Monoclinic La2AlInO6 from first principles

La2AlInO6 was modelled from ScAlO3 (Pnma) by replacing 50% of the Al by In in an ordered pattern, then replacing Sc by La.

How was it computed?
The DFT code relaxed the cell in r2SCAN, with the DFT code's soft PAW datasets, plane waves to 500 eV, Gaussian smearing of 0.02 eV. That geometry also served for the hybrid HSE06. A copy was also relaxed with PBEsol.

Computing times, on virtual CPUs of a shared Intel Xeon server
Method | k-points | One run
r2SCAN | 4×3×5 | 2.1 min on 2 CPUs
PBEsol | 4×3×5 | 2 min on 1 CPU
r2SCAN+rVV10 | 4×3×5 | 2.7 min on 1 CPU
HSE06 | 2×2×3 | 3.4 min on 1 CPU
r2SCAN0+SOC | 2×2×3 | 16 min on 4 CPUs
One run is the wall time to compute the 20-atom cell from scratch, at fixed geometry with those k-points, plus any analysis of its bands, orbitals and charges, which differs between methods.

Where are the atoms?
The crystal is monoclinic (P21/c). Its primitive cell in extended XYZ format, in Å:
20
Lattice="5.634 0 0 0 7.938 0.0306 0 0.0192 5.5914" pbc="T T T"
O 2.701 1.877 3.269
O 2.933 6.08 2.353
O 0.116 5.836 0.489
O 5.518 2.121 5.133
O 1.127 4.329 4.093
O 4.507 3.628 1.529
O 1.54 3.605 1.121
O 4.094 4.352 4.501
O 3.944 7.607 4.34
O 1.69 0.351 1.282
O 4.357 0.374 1.69
O 1.277 7.583 3.932
In 0 0 0
In 2.817 3.979 2.811
Al 2.817 0.01 2.796
Al 0 3.969 0.015
La 0.192 1.99 2.754
La 5.442 5.968 2.868
La 2.625 5.968 5.565
La 3.009 1.989 0.057

What does the calculation predict?
Property | r2SCAN | HSE06 | PBEsol
Band gap (eV) | 4.76 | 5.73 | 3.99
Formation energy (eV/atom) | −3.172 | n/a | −2.951
Volume per atom (Å³) | 12.50 | n/a | 12.39
Mean static permittivity | 23.2 | n/a | 23.5
Bulk modulus (GPa) | n/a | n/a | 168
Harmonic-mean electron mass (m_e) | 0.628 | n/a | 0.576

In r2SCAN the gap is indirect; the valence edge is mainly O p.

What is known of its stability?
At 0 K, r2SCAN finds no imaginary vibration at the zone centre.